Trigonal ZrPt3SSe7 from first principles

ZrPt3SSe7 was built from TiPt3SSe7 (P3m1; itself made from PtSe2 by substitution) by replacing Ti by Zr.

We optimised the atoms and lattice with plane-wave PBE+D3(BJ), keeping the symmetry. We then ran r2SCAN+D3(BJ)-ATM on the result.

Computing times, on virtual CPUs of a shared Intel Xeon (Granite Rapids) server
Method | k-points | One run
PBE+D3(BJ) | 11×11×2 | 78 s on 4 CPUs
r2SCAN+D3(BJ)-ATM | 11×11×2 | 4.2 min on 1 CPU
One run is the wall time to compute the 12-atom cell from scratch, at fixed geometry with those k-points, plus any analysis of its bands, orbitals and charges, which differs between methods.

The density of states is a broadened average over interpolated bands, and can be 20% or more from the value at the Fermi level itself. The formation energy's elemental references include the S8 molecule.

The crystal is trigonal (P3m1). Its primitive cell in extended XYZ format, in Å:
12
Lattice="0 -3.2365 1.8686 0 0 -3.7372 20.6959 0 0" pbc="T T T"
S 11.843 0 0
Zr 10.443 -2.158 0
Se 17.088 0 0
Se 19.395 -1.079 -1.869
Se 14.497 -1.079 -1.869
Se 6.186 0 0
Se 8.812 -1.079 -1.869
Se 1.291 0 0
Se 3.593 -1.079 -1.869
Pt 20.691 -2.158 0
Pt 15.802 -2.158 0
Pt 4.881 -2.158 0

Property | PBE+D3(BJ) | r2SCAN+D3(BJ)-ATM
Formation energy (eV/atom) | −0.657 | n/a
Volume per atom (Å³) | 20.86 | n/a
Density of states within 0.4 eV of E_F (states/eV per atom) | 0.21 | 0.16

It has no band gap in PBE+D3(BJ), and the states at the Fermi level are mainly Se p and Zr d.